Relaxed structures: Pb2CdS2Se

The amount of P in Pb2CdS2Se was varied, by putting it in place of one S atom in cells of 54, 30 and 12 atoms. In each cell the atoms and the lattice relaxed.

Pb2CdS2Se (I4/mmm), relaxed in GAM (VASP):
{"group": "I4/mmm", "cell": {"a": 4.302, "c": 18.065}, "sites": [["Cd", "2a", 0, 0, 0], ["Pb", "4e", 0, 0, 0.336], ["S", "4e", 0, 0, 0.1534], ["Se", "2b", 0, 0, 0.5]]}

Pb2CdS2Se (I4/mmm), relaxed in r2SCAN+rVV10 (our DFT code):
{"group": "I4/mmm", "cell": {"a": 4.154, "c": 17.45}, "sites": [["Cd", "2a", 0, 0, 0], ["Pb", "4e", 0, 0, 0.3339], ["S", "4e", 0, 0, 0.1531], ["Se", "2b", 0, 0, 0.5]]}

Pb2CdS2Se (I4/mmm), relaxed in HSE06 (our DFT code):
{"group": "I4/mmm", "cell": {"a": 4.177, "c": 17.549}, "sites": [["Cd", "2a", 0, 0, 0], ["Pb", "4e", 0, 0, 0.3355], ["S", "4e", 0, 0, 0.1524], ["Se", "2b", 0, 0, 0.5]]}

Pb2CdS2Se (I4/mmm), relaxed in LDA (CP2K):
{"group": "I4/mmm", "cell": {"a": 4.072, "c": 17.159}, "sites": [["Cd", "2a", 0, 0, 0], ["Pb", "4e", 0, 0, 0.3327], ["S", "4e", 0, 0, 0.1563], ["Se", "2b", 0, 0, 0.5]]}

P substituting for S in Pb2CdS2Se (I4/mmm), 5.56% P, relaxed in r2SCAN (our DFT code):
{"group": "I4mm", "cell": {"a": 12.511, "c": 17.529}, "sites": [["Cd", "2a", 0, 0, 0.9958], ["Cd", "8c", 0.1667, 0.1667, 0.5], ["Cd", "8d", 0, 0.3327, 0.9999], ["P", "2a", 0, 0, 0.8439], ["Pb", "2a", 0, 0, 0.3362], ["Pb", "2a", 0, 0, 0.67], ["Pb", "8c", 0.1631, 0.1631, 0.8342], ["Pb", "8c", 0.1664, 0.1664, 0.1657], ["Pb", "8d", 0, 0.3323, 0.3347], ["Pb", "8d", 0, 0.3333, 0.6659], ["S", "2a", 0, 0, 0.1471], ["S", "8c", 0.1651, 0.1651, 0.3454], ["S", "8c", 0.1663, 0.1663, 0.6556], ["S", "8d", 0, 0.3332, 0.1534], ["S", "8d", 0, 0.3334, 0.8465], ["Se", "2a", 0, 0, 0.4994], ["Se", "8c", 0.1705, 0.1705, 0.0004], ["Se", "8d", 0, 0.333, 0.5002]]}

P substituting for S in Pb2CdS2Se (I4/mmm), 5.56% P, relaxed in PBEsol (our DFT code):
{"group": "I4mm", "cell": {"a": 12.359, "c": 17.312}, "sites": [["Cd", "2a", 0, 0, 0.9963], ["Cd", "8c", 0.1666, 0.1666, 0.4999], ["Cd", "8d", 0, 0.3328, 0.9999], ["P", "2a", 0, 0, 0.8436], ["Pb", "2a", 0, 0, 0.334], ["Pb", "2a", 0, 0, 0.6711], ["Pb", "8c", 0.1634, 0.1634, 0.833], ["Pb", "8c", 0.1666, 0.1666, 0.1672], ["Pb", "8d", 0, 0.3325, 0.3331], ["Pb", "8d", 0, 0.3332, 0.6674], ["S", "2a", 0, 0, 0.1493], ["S", "8c", 0.1654, 0.1654, 0.344], ["S", "8c", 0.1663, 0.1663, 0.6565], ["S", "8d", 0, 0.3332, 0.1549], ["S", "8d", 0, 0.3335, 0.845], ["Se", "2a", 0, 0, 0.4995], ["Se", "8c", 0.1704, 0.1704, 0.0004], ["Se", "8d", 0, 0.3333, 0.5002]]}

P substituting for S in Pb2CdS2Se (I4/mmm), 5.56% P, relaxed in GAM (VASP):
{"group": "I4mm", "cell": {"a": 12.882, "c": 18.071}, "sites": [["Cd", "2a", 0, 0, 0.9961], ["Cd", "8c", 0.1678, 0.1678, 0.4996], ["Cd", "8d", 0, 0.3322, 0.9999], ["P", "2a", 0, 0, 0.8504], ["Pb", "2a", 0, 0, 0.338], ["Pb", "2a", 0, 0, 0.6675], ["Pb", "8c", 0.1624, 0.1624, 0.8352], ["Pb", "8c", 0.1671, 0.1671, 0.1645], ["Pb", "8d", 0, 0.3318, 0.3355], ["Pb", "8d", 0, 0.333, 0.6649], ["S", "2a", 0, 0, 0.1431], ["S", "8c", 0.1641, 0.1641, 0.3412], ["S", "8c", 0.1658, 0.1658, 0.6599], ["S", "8d", 0, 0.3335, 0.8463], ["S", "8d", 0, 0.3336, 0.1536], ["Se", "2a", 0, 0, 0.5004], ["Se", "8c", 0.1749, 0.1749, 0.0003], ["Se", "8d", 0, 0.3304, 0.5002]]}

P substituting for S in Pb2CdS2Se (I4/mmm), 5.56% P, relaxed in r2SCAN+rVV10 (our DFT code):
{"group": "I4mm", "cell": {"a": 12.434, "c": 17.43}, "sites": [["Cd", "2a", 0, 0, 0.9959], ["Cd", "8c", 0.1665, 0.1665, 0.5], ["Cd", "8d", 0, 0.3327, 0.9999], ["P", "2a", 0, 0, 0.8431], ["Pb", "2a", 0, 0, 0.335], ["Pb", "2a", 0, 0, 0.6705], ["Pb", "8c", 0.1632, 0.1632, 0.8335], ["Pb", "8c", 0.1665, 0.1665, 0.1665], ["Pb", "8d", 0, 0.3325, 0.3339], ["Pb", "8d", 0, 0.3333, 0.6667], ["S", "2a", 0, 0, 0.1485], ["S", "8c", 0.1652, 0.1652, 0.345], ["S", "8c", 0.1663, 0.1663, 0.6558], ["S", "8d", 0, 0.3332, 0.1541], ["S", "8d", 0, 0.3334, 0.8458], ["Se", "2a", 0, 0, 0.4992], ["Se", "8c", 0.17, 0.17, 0.0005], ["Se", "8d", 0, 0.3332, 0.5002]]}

P substituting for S in Pb2CdS2Se (I4/mmm), 5.56% P, relaxed in HSE06 (our DFT code):
{"group": "I4mm", "cell": {"a": 12.492, "c": 17.521}, "sites": [["Cd", "2a", 0, 0, 0.9975], ["Cd", "8c", 0.1669, 0.1669, 0.5], ["Cd", "8d", 0, 0.3323, 0.9998], ["P", "2a", 0, 0, 0.8445], ["Pb", "2a", 0, 0, 0.3397], ["Pb", "2a", 0, 0, 0.6706], ["Pb", "8c", 0.163, 0.163, 0.8348], ["Pb", "8c", 0.1666, 0.1666, 0.1652], ["Pb", "8d", 0, 0.3323, 0.3351], ["Pb", "8d", 0, 0.333, 0.6651], ["S", "2a", 0, 0, 0.1493], ["S", "8c", 0.1646, 0.1646, 0.3444], ["S", "8c", 0.1659, 0.1659, 0.6555], ["S", "8d", 0, 0.3331, 0.1528], ["S", "8d", 0, 0.3333, 0.8465], ["Se", "2a", 0, 0, 0.5014], ["Se", "8c", 0.1698, 0.1698, 0.0002], ["Se", "8d", 0, 0.3322, 0.4999]]}

P substituting for S in Pb2CdS2Se (I4/mmm), 5.56% P, relaxed in LDA (CP2K):
{"group": "I4mm", "cell": {"a": 12.187, "c": 17.143}, "sites": [["Cd", "2a", 0, 0, 0.9963], ["Cd", "8c", 0.1665, 0.1665, 0.4998], ["Cd", "8d", 0, 0.3327, 0.9999], ["P", "2a", 0, 0, 0.8413], ["Pb", "2a", 0, 0, 0.3332], ["Pb", "2a", 0, 0, 0.6716], ["Pb", "8c", 0.1631, 0.1631, 0.8324], ["Pb", "8c", 0.1666, 0.1666, 0.1677], ["Pb", "8d", 0, 0.3325, 0.3327], ["Pb", "8d", 0, 0.3332, 0.6678], ["S", "2a", 0, 0, 0.1521], ["S", "8c", 0.1654, 0.1654, 0.3418], ["S", "8c", 0.1663, 0.1663, 0.6587], ["S", "8d", 0, 0.3332, 0.1576], ["S", "8d", 0, 0.3335, 0.8425], ["Se", "2a", 0, 0, 0.4991], ["Se", "8c", 0.1699, 0.1699, 0.0005], ["Se", "8d", 0, 0.3336, 0.5002]]}

P substituting for S in Pb2CdS2Se (I4/mmm), 10% P, relaxed in r2SCAN (our DFT code):
{"group": "I4", "cell": {"a": 9.313, "c": 17.511}, "sites": [["Cd", "2a", 0, 0, 0.6046], ["Cd", "8c", 0.0995, 0.7009, 0.0998], ["P", "2a", 0, 0, 0.7564], ["Pb", "2a", 0, 0, 0.2647], ["Pb", "2a", 0, 0, 0.9306], ["Pb", "8c", 0.0987, 0.7062, 0.7658], ["Pb", "8c", 0.0989, 0.7005, 0.4337], ["S", "2a", 0, 0, 0.4539], ["S", "8c", 0.1004, 0.7005, 0.9436], ["S", "8c", 0.1028, 0.7011, 0.2549], ["Se", "2a", 0, 0, 0.1016], ["Se", "8c", 0.1045, 0.693, 0.5993]]}

P substituting for S in Pb2CdS2Se (I4/mmm), 10% P, relaxed in PBEsol (our DFT code):
{"group": "I4", "cell": {"a": 9.202, "c": 17.296}, "sites": [["Cd", "2a", 0, 0, 0.6043], ["Cd", "8c", 0.1002, 0.7008, 0.0999], ["P", "2a", 0, 0, 0.7566], ["Pb", "2a", 0, 0, 0.2666], ["Pb", "2a", 0, 0, 0.9298], ["Pb", "8c", 0.0987, 0.7057, 0.767], ["Pb", "8c", 0.0991, 0.7003, 0.4323], ["S", "2a", 0, 0, 0.4524], ["S", "8c", 0.1004, 0.7004, 0.9427], ["S", "8c", 0.102, 0.7009, 0.2562], ["Se", "2a", 0, 0, 0.1014], ["Se", "8c", 0.1044, 0.6929, 0.5993]]}

P substituting for S in Pb2CdS2Se (I4/mmm), 10% P, relaxed in r2SCAN+rVV10 (our DFT code):
{"group": "I4", "cell": {"a": 9.256, "c": 17.415}, "sites": [["Cd", "2a", 0, 0, 0.6046], ["Cd", "8c", 0.0998, 0.7006, 0.0996], ["P", "2a", 0, 0, 0.7572], ["Pb", "2a", 0, 0, 0.2659], ["Pb", "2a", 0, 0, 0.9304], ["Pb", "8c", 0.0986, 0.706, 0.7663], ["Pb", "8c", 0.0989, 0.7006, 0.4329], ["S", "2a", 0, 0, 0.4529], ["S", "8c", 0.1004, 0.7004, 0.9434], ["S", "8c", 0.1023, 0.7008, 0.2553], ["Se", "2a", 0, 0, 0.102], ["Se", "8c", 0.1035, 0.6937, 0.5993]]}

P substituting for S in Pb2CdS2Se (I4/mmm), 10% P, relaxed in HSE06 (our DFT code):
{"group": "I4", "cell": {"a": 9.303, "c": 17.508}, "sites": [["Cd", "2a", 0, 0, 0.6045], ["Cd", "8c", 0.0996, 0.7009, 0.0997], ["P", "2a", 0, 0, 0.7563], ["Pb", "2a", 0, 0, 0.2639], ["Pb", "2a", 0, 0, 0.9308], ["Pb", "8c", 0.099, 0.7004, 0.4341], ["Pb", "8c", 0.0991, 0.7064, 0.7653], ["S", "2a", 0, 0, 0.4545], ["S", "8c", 0.1004, 0.7005, 0.9432], ["S", "8c", 0.1027, 0.7009, 0.2554], ["Se", "2a", 0, 0, 0.1016], ["Se", "8c", 0.1051, 0.6922, 0.5993]]}

P substituting for S in Pb2CdS2Se (I4/mmm), 10% P, relaxed in LDA (CP2K):
{"group": "I4", "cell": {"a": 9.074, "c": 17.131}, "sites": [["Cd", "2a", 0, 0, 0.6043], ["Cd", "8c", 0.1005, 0.7006, 0.1], ["P", "2a", 0, 0, 0.7588], ["Pb", "2a", 0, 0, 0.2669], ["Pb", "2a", 0, 0, 0.9292], ["Pb", "8c", 0.0987, 0.7062, 0.7674], ["Pb", "8c", 0.099, 0.7002, 0.4319], ["S", "2a", 0, 0, 0.4499], ["S", "8c", 0.1004, 0.7005, 0.9402], ["S", "8c", 0.1022, 0.7009, 0.2585], ["Se", "2a", 0, 0, 0.1018], ["Se", "8c", 0.1039, 0.6933, 0.5993]]}

P substituting for S in Pb2CdS2Se (I4/mmm), 25% P, relaxed in r2SCAN (our DFT code):
12
Lattice="-4.1504 4.1504 0 -4.1315 -4.1315 0 2.0658 2.0658 8.7454" pbc="T T T"
Cd 0 0 0.011
S -4.141 0.009 2.716
S 0 0 2.722
Pb -2.066 -2.066 2.897
Pb -2.075 2.075 2.989
Pb 0 0 5.822
Pb -4.141 0.009 5.855
S -2.066 -2.066 6.039
P -2.075 2.075 5.972
Se 0 0 8.742
Cd -2.075 2.075 8.709
Se -0.009 4.141 8.744

P substituting for S in Pb2CdS2Se (I4/mmm), 25% P, relaxed in PBEsol (our DFT code):
12
Lattice="-4.1022 4.1022 0 -4.0859 -4.0859 0 2.0429 2.0429 8.6338" pbc="T T T"
Cd 0 0 0.004
Se -2.051 2.051 0.009
S -4.094 0.008 2.706
S 0 0 2.696
Pb -2.043 -2.043 2.88
Pb -2.051 2.051 2.967
Pb 0 0 5.726
Pb -4.094 0.008 5.756
S -2.043 -2.043 5.936
P -2.051 2.051 5.899
Se 0 0 8.624
Cd -2.051 2.051 8.6

P substituting for S in Pb2CdS2Se (I4/mmm), 25% P, relaxed in WC (ABINIT):
12
Lattice="-4.1164 4.1164 0 -4.0824 -4.0824 0 2.0412 2.0412 8.6444" pbc="T T T"
Cd 0 0 0
Se -2.058 2.058 0.011
S -4.099 0.017 2.712
S 0 0 2.692
Pb -2.041 -2.041 2.881
Pb -2.058 2.058 2.972
Pb 0 0 5.727
Pb -4.099 0.017 5.761
S -2.041 -2.041 5.94
P -2.058 2.058 5.916
Se 0 0 8.633
Cd -2.058 2.058 8.619

P substituting for S in Pb2CdS2Se (I4/mmm), 25% P, relaxed in GAM (VASP):
12
Lattice="-4.286 4.286 0 -4.2493 -4.2493 0 2.1247 2.1247 9.0145" pbc="T T T"
Cd 0 0 0.013
Se -2.143 2.143 0.003
S -4.268 0.018 2.836
S 0 0 2.815
Pb -2.125 -2.125 2.957
Pb -2.143 2.143 3.063
Pb -4.268 0.018 6.049
Pb 0 0 6.015
S -2.125 -2.125 6.209
P -2.143 2.143 6.166
Se 0 0 9.008
Cd -2.143 2.143 8.954

P substituting for S in Pb2CdS2Se (I4/mmm), 25% P, relaxed in r2SCAN+rVV10 (our DFT code):
12
Lattice="-4.1318 4.1318 0 -4.1025 -4.1025 0 2.0513 2.0513 8.6949" pbc="T T T"
Cd 0 0 0.01
Se -2.066 2.066 0.001
S -4.117 0.015 2.711
S 0 0 2.71
Pb -2.051 -2.051 2.892
Pb -2.066 2.066 2.978
Pb -4.117 0.015 5.808
Pb 0 0 5.778
P -2.066 2.066 5.934
S -2.051 -2.051 5.997
Se 0 0 8.693
Cd -2.066 2.066 8.658

P substituting for S in Pb2CdS2Se (I4/mmm), 25% P, relaxed in HSE06 (our DFT code):
12
Lattice="-4.1326 4.1326 0 -4.1278 -4.1278 0 2.0639 2.0639 8.8263" pbc="T T T"
Se -2.064 -2.064 0.033
Cd 0 0 0.05
S -4.13 0.002 2.654
S 0 0 2.731
Pb -2.064 -2.064 2.948
Pb -2.066 2.066 2.949
Pb -4.13 0.002 5.948
Pb 0 0 5.959
P -2.066 2.066 5.961
S -2.064 -2.064 6.167
Se -4.13 0.002 8.778
Cd -2.066 2.066 8.781

P substituting for S in Pb2CdS2Se (I4/mmm), 25% P, relaxed in LDA (CP2K):
12
Lattice="-4.052 4.052 0 -4.0247 -4.0247 0 2.0124 2.0124 8.5482" pbc="T T T"
Cd 0 0 0.005
Se -2.026 2.026 0.009
S -4.038 0.014 2.719
S 0 0 2.703
Pb -2.012 -2.012 2.851
Pb -2.026 2.026 2.956
Pb -4.038 0.014 5.693
Pb 0 0 5.663
S -2.012 -2.012 5.837
P -2.026 2.026 5.805
Se 0 0 8.537
Cd -2.026 2.026 8.51
